Relaxed structures from a DFT study of interstitial As in CdS (F-43m)

They can include metastable forms and reference structures, such as a clean host or a free molecule. Learned potentials proposed many of the starting structures, and made any amorphous part.

A periodic cell (AsCd64S64, charge -1), relaxed in r2SCAN:
129
Lattice="-11.755 0 11.755 0 11.755 11.755 -11.755 11.755 0" pbc="T T T"
Cd -5.904 5.896 0.017
Cd -2.983 2.934 0.056
Cd -8.823 5.92 2.944
Cd -11.759 8.889 2.942
Cd -5.894 2.936 2.957
Cd -3.061 5.979 3.008
Cd -0.47 3.012 3.415
S -7.359 7.397 4.409
S -10.292 10.343 4.413
S -4.466 4.42 4.459
S -13.554 13.083 4.746
Cd -8.805 8.925 5.838
Cd -8.794 2.961 5.869
Cd -11.737 5.923 5.858
Cd -5.88 5.956 5.877
Cd -11.799 11.688 5.948
Cd -8.871 14.691 5.92
Cd -0.073 5.984 6.006
Cd -3.14 2.994 6.082
S -7.296 4.423 7.309
S -4.408 7.411 7.346
S -10.304 7.475 7.264
S -7.335 10.374 7.318
S -13.245 10.191 7.441
S -10.319 13.189 7.39
S -13.275 16.176 7.41
S -16.263 13.139 7.454
Cd -8.701 6.096 8.602
Cd -11.693 2.994 8.729
Cd -5.876 2.959 8.817
Cd -2.939 5.96 8.82
Cd -5.843 8.949 8.782
Cd -11.772 14.692 8.836
Cd -5.902 14.716 8.844
Cd -8.832 17.651 8.844
Cd -14.673 5.866 8.863
Cd -11.797 8.703 8.932
Cd -14.696 11.707 8.859
Cd -8.845 11.735 8.861
S -10.167 4.582 9.936
S -7.282 7.44 10.222
S -19.044 13.149 10.232
S -16.124 16.18 10.237
S -16.148 10.217 10.325
S -10.29 10.234 10.318
S -4.379 10.371 10.276
S -13.227 13.203 10.302
S -7.366 13.22 10.31
S -10.309 16.172 10.306
S -13.224 19.153 10.301
S -13.142 7.157 10.422
Cd -8.371 3.331 11.322
Cd -5.654 6.107 11.638
Cd -11.761 0.16 11.705
Cd -14.633 8.724 11.743
Cd -2.89 8.932 11.748
Cd -14.684 14.717 11.735
Cd -8.844 8.724 11.787
Cd -20.598 8.889 11.78
Cd -17.587 11.732 11.771
Cd -11.751 11.73 11.766
Cd -5.919 11.731 11.788
Cd -8.829 14.707 11.77
Cd -11.76 17.674 11.763
Cd -11.617 5.457 11.886
S -10.087 3.403 13.06
S -18.746 16.357 13.11
S -10.279 7.217 13.225
S -16.229 7.404 13.236
S -13.202 10.232 13.228
S -7.375 10.231 13.235
S -19.12 10.35 13.244
S -16.113 13.214 13.204
S -10.289 13.216 13.232
S -13.22 16.178 13.217
S -10.297 19.139 13.236
S -16.07 19.237 13.246
S -13.219 22.109 13.23
S -4.447 13.186 13.261
S -7.364 16.171 13.25
S -13.435 4.414 13.383
As -22.546 13.138 13.724
Cd -17.554 14.754 14.631
Cd -20.686 17.23 14.578
Cd -11.721 8.72 14.662
Cd -17.663 8.888 14.701
Cd -14.652 11.738 14.669
Cd -8.825 11.73 14.694
Cd -20.537 11.9 14.699
Cd -11.747 14.712 14.688
Cd -14.673 17.678 14.68
Cd -17.737 20.463 14.743
Cd -14.755 23.447 14.742
S -10.285 10.23 16.144
S -13.209 13.225 16.149
S -19.224 18.921 16.095
S -13.264 7.389 16.203
S -16.176 10.345 16.162
S -7.358 13.201 16.169
S -19.053 13.36 16.16
S -16.125 16.206 16.158
S -10.275 16.178 16.16
S -13.216 19.145 16.158
S -16.246 21.949 16.191
S -22.199 16.177 16.381
Cd -14.705 8.901 17.639
Cd -11.733 11.734 17.59
Cd -17.626 11.86 17.609
Cd -14.669 14.726 17.608
Cd -17.67 17.62 17.622
Cd -20.556 20.484 17.582
Cd -17.669 23.463 17.64
Cd -14.725 20.541 17.672
S -10.263 13.209 19.049
S -13.226 10.342 19.114
S -16.163 13.299 19.096
S -19.133 16.169 19.134
S -13.218 16.207 19.063
S -16.187 19.05 19.135
S -19.133 21.974 19.095
S -22.052 19.161 19.173
Cd -8.829 11.735 20.528
Cd -11.764 8.891 20.604
Cd -14.681 11.855 20.556
Cd -17.641 20.551 20.588
S -13.232 13.361 21.98
S -16.193 16.17 22.074
S -19.141 19.129 22.082
S -22.06 22.107 22.059

A periodic cell (AsCd64S64, charge +1), relaxed in r2SCAN:
129
Lattice="-11.755 0 11.755 0 11.755 11.755 -11.755 11.755 0" pbc="T T T"
Cd -11.743 8.822 2.948
Cd -8.801 5.875 2.955
Cd -5.87 8.807 2.962
Cd -8.812 11.766 2.953
S -13.234 13.274 4.065
S -4.319 4.325 4.167
S -7.284 7.284 4.437
S -10.325 10.339 4.421
As -3.531 2.24 4.886
Cd -8.803 8.822 5.814
Cd -11.838 11.855 5.811
Cd -5.786 5.785 5.862
Cd -17.548 11.846 5.887
S -7.317 4.392 7.326
S -4.379 7.319 7.309
S -10.282 7.376 7.3
S -7.347 10.298 7.285
S -13.259 10.362 7.3
S -10.329 13.269 7.287
Cd -14.65 14.677 7.255
S -13.011 16.389 7.718
S -16.427 13.013 7.899
Cd -5.894 8.81 8.739
Cd -11.747 8.877 8.737
Cd -8.846 11.761 8.724
Cd -11.729 2.962 8.792
Cd -14.682 5.906 8.78
Cd -8.799 5.92 8.754
Cd -17.64 8.842 8.806
Cd -20.543 11.761 8.808
Cd -2.963 6.068 8.991
Cd -14.66 11.563 9.036
Cd -11.569 14.682 8.983
Cd -6.097 3.02 9.064
S -10.244 4.434 10.235
S -13.216 7.409 10.219
S -10.286 10.313 10.243
S -4.404 10.261 10.207
S -7.38 13.231 10.198
S -7.339 7.364 10.252
S -13.202 13.229 10.301
S -16.174 16.21 10.321
S -16.206 10.175 10.428
S -19.225 13.198 10.437
S -10.184 16.221 10.374
S -13.155 19.195 10.372
Cd -11.7 5.961 11.633
Cd -5.927 11.719 11.617
Cd -11.727 0.023 11.711
Cd -17.614 5.898 11.719
Cd -8.81 8.847 11.713
Cd -8.893 2.996 11.833
Cd -5.901 5.935 11.79
Cd -20.562 8.822 11.767
Cd -14.658 8.751 11.827
Cd -2.967 8.858 11.756
Cd -11.729 11.746 11.775
Cd -17.654 11.751 11.801
Cd -14.696 14.706 11.76
Cd -8.773 14.656 11.771
Cd -11.729 17.652 11.798
S -13.187 4.459 13.066
S -4.438 13.198 13.058
S -10.274 7.373 13.191
S -13.207 10.283 13.237
S -7.342 10.305 13.192
S -22.058 13.227 13.246
S -16.163 13.236 13.223
S -10.266 13.219 13.235
S -19.114 16.201 13.241
S -13.22 16.17 13.221
S -7.352 16.201 13.183
S -16.165 19.142 13.238
S -13.163 22.018 13.164
S -16.165 7.31 13.262
S -19.111 10.268 13.275
S -10.254 19.117 13.262
Cd -3.031 11.643 14.47
Cd -5.961 14.606 14.517
Cd -11.668 3.135 14.555
Cd -14.538 5.928 14.595
Cd -8.805 5.948 14.694
Cd -11.715 8.835 14.694
Cd -5.896 8.853 14.7
Cd -8.8 11.747 14.704
Cd -14.686 11.771 14.684
Cd -17.625 14.723 14.68
Cd -11.749 14.7 14.685
Cd -14.689 17.65 14.68
S -19.093 13.249 16.147
S -16.147 22.072 16.148
S -13.193 7.354 16.167
S -16.149 10.293 16.154
S -10.268 10.293 16.174
S -13.216 13.232 16.154
S -7.327 13.239 16.157
S -22.031 16.214 16.164
S -16.153 16.18 16.151
S -10.279 16.161 16.16
S -19.096 19.137 16.174
S -13.221 19.113 16.155
Cd -11.739 5.905 17.642
Cd -14.677 8.841 17.618
Cd -17.61 11.787 17.608
Cd -11.746 11.773 17.624
Cd -20.548 14.723 17.608
Cd -14.681 14.713 17.615
Cd -8.823 14.687 17.621
Cd -11.754 17.636 17.616
Cd -17.616 17.654 17.614
Cd -14.7 20.575 17.607
Cd -20.546 20.608 17.659
S -13.204 10.287 19.09
S -16.147 13.241 19.085
S -10.268 13.223 19.101
S -19.098 16.189 19.079
S -13.214 16.174 19.09
S -22.019 19.123 19.105
S -16.165 19.132 19.09
S -19.062 22.085 19.081
Cd -14.674 11.769 20.541
Cd -17.625 14.717 20.536
Cd -11.72 8.849 20.567
Cd -20.543 17.664 20.563
S -13.194 13.231 22
S -16.159 16.192 21.996
S -19.093 19.127 22.04
S -22.002 22.049 22.039
Cd -14.691 14.701 23.423

A periodic cell (AsCd64S64, charge +3), relaxed in r2SCAN:
129
Lattice="-11.755 0 11.755 0 11.755 11.755 -11.755 11.755 0" pbc="T T T"
Cd -2.924 5.838 2.945
Cd -11.754 8.829 2.946
Cd -5.897 8.823 2.936
Cd -14.635 11.749 2.946
Cd -8.832 11.765 2.945
Cd -5.829 2.911 2.952
S -4.372 4.362 4.412
S -7.304 7.276 4.367
S -10.268 10.269 4.42
S -13.197 13.227 4.406
Cd -8.777 8.754 5.802
Cd -11.743 11.747 5.843
Cd -5.892 0.01 5.897
Cd -5.848 5.836 5.866
Cd -0.058 5.848 5.896
Cd -14.691 8.842 5.898
Cd -2.928 8.802 5.877
Cd -14.671 14.657 5.889
S -7.139 10.179 7.142
S -7.327 4.35 7.296
S -10.24 7.319 7.306
S -4.342 7.27 7.312
S -10.289 13.231 7.345
S -13.198 10.314 7.378
S -16.15 13.206 7.367
S -13.191 16.061 7.412
Cd -8.603 11.721 8.377
Cd -11.711 8.797 8.745
Cd -8.843 0.015 8.833
Cd -11.762 2.961 8.825
Cd -8.801 5.809 8.755
Cd -14.669 5.958 8.818
Cd -5.812 8.747 8.759
Cd -0.018 8.836 8.841
Cd -14.764 11.681 8.809
Cd -17.655 14.671 8.819
Cd -14.66 17.589 8.821
Cd -11.754 14.588 8.891
S -9.798 10.07 9.969
S -7.188 7.171 10.189
S -4.383 10.239 10.241
S -7.288 13.196 10.235
S -10.281 4.425 10.277
S -13.18 7.429 10.295
S -16.24 10.293 10.299
S -19.129 13.237 10.289
S -16.132 16.103 10.266
S -10.355 16.188 10.271
S -13.235 19.089 10.28
S -13.294 13.119 10.534
Cd -8.514 15.079 11.44
Cd -8.941 11.771 11.601
Cd -14.643 2.966 11.721
Cd -11.752 5.875 11.732
Cd -8.648 8.498 11.676
Cd -14.775 8.797 11.689
As -12.066 11.561 11.734
Cd -8.835 2.951 11.76
Cd -17.571 5.952 11.765
Cd -20.576 8.83 11.756
Cd -23.5 11.756 11.753
Cd -17.71 11.767 11.772
Cd -5.632 11.755 11.758
Cd -17.558 17.542 11.79
Cd -11.775 17.702 11.787
Cd -14.67 20.564 11.759
Cd -14.819 14.761 11.912
S -7.371 10.322 13.147
S -10.689 12.919 13.06
S -13.204 4.422 13.207
S -10.312 7.406 13.196
S -19.123 10.279 13.245
S -13.395 10.47 13.245
S -22.039 13.222 13.221
S -4.335 13.254 13.238
S -19.158 16.215 13.228
S -13.256 16.217 13.233
S -7.28 16.176 13.246
S -16.18 19.123 13.222
S -10.281 19.11 13.23
S -13.213 22.032 13.216
S -16.118 7.369 13.257
S -16.305 13.276 13.273
Cd -11.748 2.938 14.668
Cd -8.865 5.919 14.703
Cd -11.8 8.833 14.665
Cd -8.829 17.644 14.67
Cd -14.723 17.694 14.743
Cd -14.864 11.951 14.825
Cd -17.744 14.787 14.752
Cd -11.903 14.794 14.765
Cd -17.569 20.54 14.773
Cd -8.803 11.593 14.891
S -13.222 7.348 16.132
S -16.138 10.259 16.143
S -7.373 13.211 16.115
S -10.272 16.121 16.107
S -22.081 16.197 16.149
S -10.393 10.255 16.211
S -19.155 13.255 16.192
S -13.245 13.266 16.219
S -16.194 16.204 16.186
S -13.221 19.128 16.186
S -19.147 19.152 16.161
S -16.16 22.08 16.169
Cd -17.556 11.832 17.523
Cd -8.837 14.671 17.627
Cd -20.618 14.766 17.615
Cd -11.73 17.631 17.598
Cd -17.659 17.693 17.639
Cd -11.798 11.787 17.708
Cd -14.697 14.796 17.678
Cd -20.617 20.565 17.683
S -13.244 10.274 19.108
S -16.142 13.238 19.093
S -10.297 13.238 19.11
S -19.142 16.203 19.113
S -13.204 16.224 19.125
S -22.109 19.102 19.098
S -16.179 19.142 19.113
S -19.142 22.061 19.093
Cd -17.505 14.843 20.44
Cd -20.617 17.701 20.549
Cd -14.675 11.765 20.568
Cd -17.7 20.577 20.557
S -13.214 13.221 22.032
S -16.138 16.206 22.045
S -22.043 22.035 22.043
S -19.12 19.082 22.056

A periodic cell (AsCd64S64, atomic moments summing to 0.6 μB), relaxed in r2SCAN:
129
Lattice="-11.755 0 11.755 0 11.755 11.755 -11.755 11.755 0" pbc="T T T"
Cd -2.906 2.946 0.049
Cd -5.841 5.866 0.03
Cd -11.749 11.786 0.048
Cd -5.878 2.961 2.934
Cd -8.812 5.891 2.934
Cd -11.756 8.816 2.946
Cd -8.797 11.718 2.934
Cd -14.692 11.779 2.966
Cd -11.738 14.676 2.952
S -4.413 4.418 4.404
S -7.339 7.35 4.406
S -10.282 10.278 4.415
S -13.217 13.223 4.426
Cd -0.225 5.69 5.8
Cd -5.881 0.023 5.871
Cd -3.044 2.847 5.853
Cd -8.809 2.971 5.874
Cd -11.754 5.889 5.882
Cd -5.863 5.897 5.884
Cd -14.698 8.822 5.882
Cd -8.808 8.815 5.882
Cd -2.925 8.817 5.894
Cd -5.881 11.735 5.852
Cd -11.744 11.754 5.889
Cd -8.783 14.674 5.895
S -7.34 4.427 7.35
S -10.283 7.35 7.351
S -4.389 7.351 7.363
S -13.223 10.286 7.351
S -7.336 10.282 7.35
S -16.214 13.196 7.391
S -10.277 13.223 7.356
S -13.374 16.011 7.37
S -11.437 18.704 8.042
Cd -8.832 0.04 8.821
Cd -11.767 2.966 8.832
Cd -5.897 2.961 8.844
Cd -14.698 5.887 8.822
Cd -8.816 5.889 8.822
Cd -11.753 8.82 8.819
Cd -5.866 8.819 8.826
Cd -14.693 11.748 8.827
Cd -8.807 11.753 8.816
Cd -11.755 14.7 8.817
Cd -14.67 17.644 8.847
Cd -2.966 11.806 8.86
Cd -5.727 14.562 8.886
Cd -8.504 17.305 8.911
Cd -0.341 9.128 9.065
S -10.286 4.422 10.296
S -13.22 7.349 10.29
S -7.343 7.353 10.292
S -16.185 10.273 10.271
S -10.279 10.284 10.288
S -4.435 10.321 10.304
S -19.121 13.241 10.308
S -13.229 13.219 10.289
S -7.345 13.217 10.3
S -10.261 16.128 10.299
S -16.176 16.167 10.304
S -13.416 19.158 10.465
Cd -14.703 8.827 11.738
Cd -11.769 11.745 11.745
Cd -17.64 11.752 11.745
Cd -11.747 17.683 11.673
Cd -8.834 20.53 11.73
Cd -8.824 2.962 11.779
Cd -11.751 5.893 11.767
Cd -5.899 5.866 11.766
Cd -8.814 8.82 11.762
Cd -5.898 11.773 11.789
Cd -14.698 14.694 11.756
Cd -8.814 14.68 11.774
Cd -3.074 8.9 11.901
S -10.272 7.346 13.241
S -16.149 7.353 13.227
S -19.111 10.258 13.192
S -13.237 10.283 13.216
S -7.355 10.292 13.24
S -22.02 13.223 13.25
S -16.172 13.218 13.214
S -10.313 13.238 13.205
S -4.405 13.232 13.241
S -13.204 16.186 13.174
S -7.35 16.167 13.224
S -10.299 19.098 13.22
S -13.195 4.415 13.257
S -19.125 16.176 13.257
S -16.214 19.079 13.275
S -13.225 22.067 13.259
Cd -8.803 11.828 14.648
Cd -14.698 5.886 14.688
Cd -17.634 8.823 14.681
Cd -11.753 8.822 14.675
Cd -5.862 8.846 14.702
Cd -14.699 11.76 14.688
Cd -17.632 14.692 14.686
Cd -11.758 14.74 14.666
Cd -14.658 17.628 14.67
Cd -20.564 17.667 14.755
S -13.231 7.361 16.145
S -10.355 10.418 16.079
S -19.096 13.2 16.14
S -13.242 13.275 16.118
S -16.149 16.172 16.125
S -16.154 10.27 16.15
S -7.346 13.249 16.161
S -22.035 16.137 16.189
S -10.286 16.179 16.158
S -19.05 19.137 16.154
S -13.228 19.105 16.167
S -16.158 22.06 16.178
Cd -8.791 9.083 17.47
Cd -11.774 11.863 17.619
Cd -14.697 14.732 17.61
Cd -17.618 17.636 17.614
As -21.283 18.718 18.714
S -16.115 13.182 19.048
S -13.291 10.415 19.052
S -10.286 13.27 19.108
S -18.858 15.942 19.055
S -13.23 16.174 19.103
S -16.166 19.102 19.104
S -19.096 22.102 19.118
Cd -17.666 20.561 20.551
S -13.211 13.236 22.067
S -16.123 16.15 22.073
S -19.067 19.067 22.064
S -22.041 22.077 22.069

A periodic cell (AsCd64S64, charge +2, atomic moments summing to 0.6 μB), relaxed in r2SCAN:
129
Lattice="-11.755 0 11.755 0 11.755 11.755 -11.755 11.755 0" pbc="T T T"
Cd -5.896 5.915 0.03
As -10.772 11.087 0.648
Cd -0.058 2.914 2.898
Cd -5.862 2.964 2.929
Cd -8.811 5.898 2.939
Cd -11.735 8.794 2.962
Cd -3.192 0.042 3.194
S -4.369 4.425 4.376
S -7.325 7.372 4.383
S -10.274 10.313 4.371
S -13.212 13.189 4.378
Cd -8.786 3.002 5.826
Cd -5.841 5.91 5.845
Cd -5.899 11.721 5.841
Cd -2.905 2.967 5.851
Cd -14.691 8.81 5.881
Cd -8.814 8.814 5.859
Cd -11.739 11.748 5.891
Cd -8.851 14.697 5.87
Cd -5.978 0.022 5.955
S -7.311 4.438 7.317
S -10.296 7.362 7.315
S -4.371 7.378 7.33
S -13.22 10.284 7.325
S -7.351 10.282 7.336
S -16.129 13.228 7.293
S -10.286 13.222 7.344
S -13.204 16.175 7.337
Cd -8.673 0.195 8.729
Cd -5.754 3.022 8.74
Cd -11.68 2.985 8.77
Cd -14.686 5.905 8.791
Cd -8.787 5.928 8.754
Cd -2.905 5.91 8.79
Cd -17.586 8.827 8.797
Cd -11.745 8.834 8.804
Cd -5.865 8.826 8.794
Cd -0.05 8.858 8.84
Cd -14.671 11.779 8.787
Cd -8.812 11.759 8.811
Cd -11.751 14.699 8.812
Cd -5.951 14.723 8.788
Cd -8.851 17.634 8.805
S -10.261 4.445 10.248
S -18.941 13.268 10.242
S -13.212 7.349 10.26
S -7.335 7.363 10.266
S -16.124 10.287 10.252
S -10.283 10.295 10.273
S -4.363 10.313 10.278
S -13.222 13.238 10.271
S -7.345 13.227 10.282
S -16.126 16.22 10.284
S -10.285 16.165 10.285
S -13.211 19.137 10.321
Cd -8.679 3.019 11.564
Cd -14.824 3.137 11.72
Cd -5.978 5.805 11.734
Cd -11.724 5.926 11.726
Cd -3.186 8.569 11.721
Cd -14.66 8.832 11.733
Cd -8.803 8.842 11.731
Cd -17.533 11.762 11.745
Cd -11.743 11.778 11.734
Cd -5.885 11.766 11.746
Cd -14.669 14.723 11.733
Cd -20.387 8.721 11.805
Cd -1.665 11.695 11.815
Cd -8.809 14.702 11.751
Cd -11.739 17.62 11.759
S -21.886 13.157 13.062
S -13.189 4.404 13.167
S -16.113 7.342 13.204
S -10.268 7.367 13.204
S -18.995 10.287 13.22
S -13.211 10.306 13.202
S -7.335 10.299 13.211
S -10.281 13.238 13.212
S -4.361 13.233 13.195
S -16.123 13.254 13.219
S -19.156 16.116 13.25
S -13.218 16.185 13.223
S -7.347 16.174 13.225
S -10.274 19.139 13.194
S -16.32 18.976 13.286
S -13.724 21.758 13.516
Cd -14.636 5.893 14.682
Cd -8.863 5.877 14.689
Cd -17.535 8.801 14.712
Cd -5.959 8.796 14.716
Cd -11.735 8.854 14.658
Cd -14.66 11.778 14.679
Cd -8.801 11.784 14.67
Cd -17.584 14.712 14.68
Cd -11.743 14.708 14.675
Cd -14.691 17.629 14.699
Cd -20.395 11.705 14.78
S -13.177 7.364 16.143
S -10.266 10.306 16.14
S -7.331 13.245 16.146
S -22.085 16.11 16.111
S -10.292 16.195 16.144
S -16.111 10.305 16.169
S -13.209 13.249 16.157
S -19.074 13.275 16.17
S -16.168 16.181 16.169
S -19.173 19.075 16.185
S -13.229 19.1 16.163
S -16.322 21.979 16.29
Cd -11.74 5.885 17.621
Cd -14.635 8.826 17.619
Cd -8.863 8.818 17.629
Cd -11.723 11.784 17.585
Cd -14.687 14.714 17.606
Cd -17.655 17.637 17.624
Cd -11.77 17.627 17.635
S -16.258 13.291 19.016
S -13.188 10.34 19.104
S -10.261 13.263 19.062
S -19.159 16.187 19.07
S -13.229 16.153 19.108
S -22.086 19.148 19.148
S -16.17 19.092 19.078
S -19.156 22.012 19.145
Cd -14.825 11.785 20.374
S -13.446 13.382 21.879
S -16.257 16.247 21.968
S -19.074 19.087 21.982
S -21.868 22.192 22.092

A periodic cell (AsCd27S27, charge -1), relaxed in r2SCAN:
55
Lattice="-8.8163 0 8.8163 0 8.8163 8.8163 -8.8163 8.8163 0" pbc="T T T"
Cd -2.891 2.881 0.042
Cd -8.892 8.803 0.099
Cd -2.471 0.312 2.59
Cd -2.965 5.779 2.967
Cd -5.919 8.755 2.96
S -9.882 10.599 4.264
S -4.429 4.266 4.405
S -7.396 7.262 4.412
S -12.19 8.716 4.787
Cd -11.911 11.315 5.706
Cd -5.889 5.787 5.834
Cd -8.99 8.775 5.764
Cd -2.951 8.758 5.868
Cd -5.946 11.706 5.899
Cd -8.907 14.509 5.915
S -10.439 12.959 7.235
S -7.378 4.37 7.342
S -4.425 7.259 7.307
S -7.445 10.197 7.29
S -10.33 7.283 7.361
S -13.402 10.231 7.519
Cd -5.903 8.801 8.707
Cd -11.746 14.554 8.69
Cd -8.833 5.892 8.763
Cd -11.852 8.723 8.818
Cd -8.912 11.663 8.791
Cd -5.931 2.978 8.886
Cd -5.952 14.546 8.905
S -7.399 7.379 10.203
S -4.42 10.201 10.201
S -10.306 15.983 10.244
S -10.259 4.413 10.258
S -13.284 7.229 10.332
S -16.168 10.245 10.304
S -10.368 10.185 10.306
S -7.414 13.016 10.349
S -13.216 13.212 10.282
Cd -5.749 6.093 11.588
Cd -8.503 3.251 11.66
Cd -8.86 8.758 11.778
Cd -5.867 11.562 11.788
Cd -11.806 11.71 11.767
Cd -8.833 14.581 11.774
S -10.304 7.242 13.25
S -13.264 10.224 13.246
S -7.41 10.191 13.285
S -10.328 13.141 13.255
S -15.979 13.383 13.265
As -13.651 15.851 13.74
Cd -8.84 11.715 14.695
Cd -11.804 14.489 14.836
Cd -15.049 17.569 15.041
S -10.295 10.213 16.17
S -13.302 13.029 16.318
S -16.432 15.932 16.408

A periodic cell (AsCd27S27, charge +1), relaxed in r2SCAN:
55
Lattice="-8.8163 0 8.8163 0 8.8163 8.8163 -8.8163 8.8163 0" pbc="T T T"
Cd -8.801 8.792 0.04
Cd -2.911 2.867 0.07
Cd -5.959 5.95 0.086
Cd -2.934 0.041 2.927
Cd -0.058 2.93 2.932
Cd -8.759 5.952 2.891
Cd -5.946 8.796 2.903
Cd -5.873 2.936 2.98
Cd -2.954 5.86 2.968
S -4.406 4.388 4.436
S -7.333 7.34 4.441
S -10.294 10.27 4.434
Cd -11.784 6.165 5.837
Cd -5.919 0.039 5.906
Cd -8.795 2.879 5.933
Cd -5.871 5.854 5.899
Cd -0.054 5.906 5.91
Cd -8.833 8.807 5.878
Cd -2.908 8.762 5.946
Cd -11.756 11.752 5.905
Cd -6.186 11.789 5.936
S -7.361 4.395 7.353
S -10.26 7.326 7.391
S -4.426 7.326 7.369
S -7.387 10.21 7.419
S -13.223 10.264 7.364
S -10.285 13.206 7.376
Cd -5.907 2.92 8.791
Cd -2.934 5.894 8.808
Cd -11.779 8.796 8.82
Cd -8.818 11.766 8.841
Cd -8.798 5.843 8.86
Cd -5.876 8.766 8.87
S -13.251 13.221 10.227
S -10.312 4.403 10.297
S -13.225 7.343 10.322
S -7.327 7.281 10.325
S -10.232 10.196 10.263
S -16.178 10.301 10.303
S -4.443 10.268 10.309
S -7.344 13.207 10.319
S -10.305 16.157 10.305
Cd -11.722 11.739 11.495
Cd -8.783 8.757 11.785
Cd -14.659 14.621 11.803
S -10.305 7.333 13.231
S -7.364 10.271 13.225
S -10.173 13.191 13.187
S -16.265 13.25 13.21
S -13.295 16.245 13.18
S -13.219 10.201 13.259
As -12.286 12.296 14.215
S -10.258 10.224 16.225
S -16.173 16.155 16.169
S -13.28 13.183 16.317

A periodic cell (AsCd27S27, charge +3), relaxed in r2SCAN:
55
Lattice="-8.8163 0 8.8163 0 8.8163 8.8163 -8.8163 8.8163 0" pbc="T T T"
Cd -0.131 0.086 0.086
Cd -8.921 5.967 3.003
S -7.306 7.314 4.372
S -10.246 10.262 4.382
S -4.538 4.101 4.502
As -4.873 1.857 4.842
Cd -8.752 8.787 5.842
Cd -8.874 2.998 5.923
Cd -5.957 5.862 5.908
Cd -11.251 11.887 5.943
S -13.387 10.359 7.106
S -4.416 7.307 7.262
S -10.306 7.35 7.271
S -7.358 10.289 7.318
S -7.418 4.436 7.359
S -10.244 13.38 7.505
Cd -5.893 8.776 8.705
Cd -5.99 3.008 8.825
Cd -8.87 5.923 8.81
Cd -11.678 8.774 8.787
Cd -8.807 11.726 8.774
Cd -3.05 5.977 8.89
S -13.254 7.402 10.228
S -4.414 10.248 10.191
S -13.251 13.181 10.245
S -7.524 13.375 10.206
S -10.311 4.377 10.261
S -7.334 7.351 10.258
S -16.164 10.276 10.263
S -10.307 10.305 10.254
S -10.369 16.203 10.337
Cd -5.966 11.871 11.197
Cd -11.57 6.093 11.521
Cd -8.855 8.768 11.624
Cd -8.787 2.952 11.716
Cd -5.915 5.817 11.699
Cd -11.803 11.765 11.745
Cd -2.999 8.837 11.775
Cd -14.712 8.859 11.76
S -10.276 7.396 13.214
S -13.252 10.303 13.203
S -16.202 13.233 13.216
S -10.293 13.178 13.194
S -13.26 16.086 13.207
S -7.144 10.346 13.335
Cd -8.849 5.871 14.646
Cd -11.818 8.857 14.663
Cd -14.72 11.772 14.66
Cd -11.754 14.631 14.67
Cd -14.885 17.071 14.789
S -10.304 10.267 16.109
S -13.258 13.221 16.145
S -16.38 16.057 16.349
Cd -11.756 11.761 17.544
Cd -14.673 14.681 17.613

A periodic cell (AsCd27S27, charge +3), relaxed in r2SCAN:
55
Lattice="-8.8163 0 8.8163 0 8.8163 8.8163 -8.8163 8.8163 0" pbc="T T T"
Cd -8.893 6.009 3.028
Cd -11.612 8.735 3.093
Cd -5.944 3.046 3.222
S -4.361 4.476 4.435
S -7.317 7.401 4.432
S -10.275 10.382 4.421
Cd -11.657 6.008 5.808
Cd -8.915 8.769 5.789
Cd -8.784 2.996 5.898
Cd -2.965 2.987 5.918
Cd -5.88 5.897 5.894
Cd -14.676 8.884 5.931
S -4.34 7.339 7.295
S -10.293 13.293 7.316
S -7.333 4.444 7.36
S -10.274 7.396 7.392
S -13.218 10.332 7.368
S -7.223 10.395 7.444
Cd -8.779 0.075 8.839
Cd -11.438 3.03 8.785
Cd -5.871 2.99 8.826
Cd -8.79 5.9 8.817
Cd -2.943 5.894 8.829
Cd -5.881 8.518 8.791
Cd -11.784 8.88 8.825
As -5.871 11.813 8.795
Cd -14.727 6.161 8.872
Cd -9.078 11.838 8.877
S -4.536 10.437 10.127
S -10.251 4.495 10.348
S -13.19 7.403 10.336
S -7.38 7.352 10.341
S -16.146 10.332 10.297
S -10.307 10.277 10.33
S -13.214 13.258 10.291
S -7.377 13.264 10.331
S -10.292 16.221 10.263
Cd -8.774 2.987 11.734
Cd -5.854 5.901 11.739
Cd -14.697 8.885 11.748
Cd -11.757 11.812 11.743
Cd -11.736 5.957 11.791
Cd -8.825 8.855 11.786
S -10.272 7.388 13.236
S -13.172 10.284 13.201
S -10.282 13.248 13.242
S -16.199 13.315 13.207
S -13.25 16.208 13.239
S -7.365 10.276 13.27
Cd -14.646 11.844 14.392
Cd -8.825 5.956 14.696
Cd -11.717 8.857 14.682
S -10.236 10.286 16.135
S -13.23 13.216 16.19
S -16.187 16.222 16.151

A periodic cell (AsCd27S27, charge +3), relaxed in r2SCAN:
55
Lattice="-8.8163 0 8.8163 0 8.8163 8.8163 -8.8163 8.8163 0" pbc="T T T"
As -0.912 0.901 0.911
Cd -5.891 3.079 2.945
Cd -5.881 8.733 2.936
Cd -3.213 0.338 3.212
Cd -8.753 5.822 3.172
S -4.418 4.512 4.418
S -7.383 7.424 4.463
S -10.262 10.409 4.454
Cd -5.849 0.174 5.847
Cd -11.697 5.952 5.827
Cd -5.834 11.663 5.832
Cd -8.733 2.981 5.91
Cd -2.948 3.079 5.889
Cd -5.908 5.946 5.904
Cd -2.942 8.729 5.873
Cd -8.865 8.89 5.939
S -10.303 7.379 7.348
S -7.341 10.331 7.343
S -13.186 10.369 7.348
S -7.378 4.474 7.378
S -4.464 7.425 7.38
S -10.19 13.4 7.368
Cd -5.909 2.982 8.732
Cd -14.357 5.834 8.684
Cd -3.174 5.818 8.745
Cd -8.71 15.245 8.715
Cd -11.746 3.016 8.775
Cd -8.842 5.969 8.841
Cd -11.736 8.877 8.802
Cd -8.813 11.734 8.811
Cd -5.941 8.889 8.862
S -16.325 10.084 10.098
S -7.368 13.4 10.191
S -10.271 4.422 10.271
S -13.195 7.377 10.253
S -7.345 7.377 10.304
S -10.268 10.314 10.27
S -4.452 10.407 10.261
S -13.251 13.155 10.3
S -10.294 16.287 10.29
Cd -8.776 3.021 11.748
Cd -11.735 5.928 11.731
Cd -5.824 5.953 11.697
Cd -8.802 8.875 11.733
Cd -11.752 11.713 11.752
S -15.994 13.128 13.097
S -10.253 7.376 13.194
S -13.19 10.191 13.188
S -7.347 10.37 13.187
S -13.234 16.201 13.239
S -10.297 13.155 13.255
Cd -8.687 5.836 14.359
S -15.903 15.952 15.905
S -13.094 13.124 15.996
S -10.09 10.07 16.328
